Relaxed structures: Fe2Ni

Biaxial strain was applied to Fe2Ni in the (11-20) plane. Positive strain is tensile. Indices refer to the conventional cell of the ordered crystal (P-3m1). On the cubic axes of the simpler crystal in which Fe and Ni aren't told apart, (11-20) is of the type {110}. The atoms and the rest of the lattice relaxed, so that the only stress is the imposed one.

Fe2Ni (P-3m1), -1% biaxial strain in the (11-20) plane, spin-polarized, relaxed in PBEsol (VASP):
{"group": "C2/m", "cell": {"a": 6.792, "b": 3.985, "c": 2.392, "beta": 90.0}, "sites": [["Fe", "4i", 0.1668, 0.5, 0.3523], ["Ni", "2a", 0, 0, 0]]}

Fe2Ni (P-3m1), -2% biaxial strain in the (11-20) plane, spin-polarized, relaxed in PBEsol (VASP):
{"group": "C2/m", "cell": {"a": 6.724, "b": 4.008, "c": 2.368, "beta": 90.0}, "sites": [["Fe", "4i", 0.1669, 0.5, 0.3557], ["Ni", "2a", 0, 0, 0]]}

Fe2Ni (P-3m1), -3% biaxial strain in the (11-20) plane, spin-polarized, relaxed in PBEsol (VASP):
{"group": "C2/m", "cell": {"a": 6.655, "b": 4.029, "c": 2.344, "beta": 90.0}, "sites": [["Fe", "4i", 0.1669, 0.5, 0.3594], ["Ni", "2a", 0, 0, 0]]}

Fe2Ni (P-3m1), -3% biaxial strain in the (11-20) plane, other dimensions held, spin-polarized, relaxed in PBEsol (VASP):
{"group": "C2/m", "cell": {"a": 6.655, "b": 3.961, "c": 2.344, "beta": 90.0}, "sites": [["Fe", "4i", 0.1668, 0.5, 0.3641], ["Ni", "2a", 0, 0, 0]]}
